Relaxed structures from a DFT study of ZnO (P63mc) with Al on 6.25% of the Zn sites (2.6×10²¹ cm⁻³); periodic array of neutral dopants, at the undoped r2SCAN lattice

They can include metastable forms, forms that only their symmetry keeps from distorting, and reference structures, such as a clean host or a free molecule. Many lattices were held, and may come from another functional.

A doped cell (AlZn15O16), relaxed in r2SCAN on the undoped crystal's lattice:
{"group": "P3m1", "cell": {"a": 6.471, "c": 10.423}, "sites": [["Al", "1c", "2/3", "1/3", 0.0003], ["O", "1b", "1/3", "2/3", 0.4416], ["O", "1b", "1/3", "2/3", 0.938], ["O", "1c", "2/3", "1/3", 0.1718], ["O", "1c", "2/3", "1/3", 0.6908], ["O", "3d", 0.1655, 0.3309, 0.6924], ["O", "3d", 0.1668, 0.3336, 0.1882], ["O", "3d", 0.3347, 0.1673, 0.438], ["O", "3d", 0.3615, 0.1808, 0.9459], ["Zn", "1b", "1/3", "2/3", 0.2523], ["Zn", "1b", "1/3", "2/3", 0.7475], ["Zn", "1c", "2/3", "1/3", 0.5004], ["Zn", "3d", 0.1662, 0.3324, 0.5004], ["Zn", "3d", 0.1683, 0.3365, 0.0002], ["Zn", "3d", 0.3322, 0.1661, 0.2498], ["Zn", "3d", 0.3345, 0.1672, 0.7488]]}
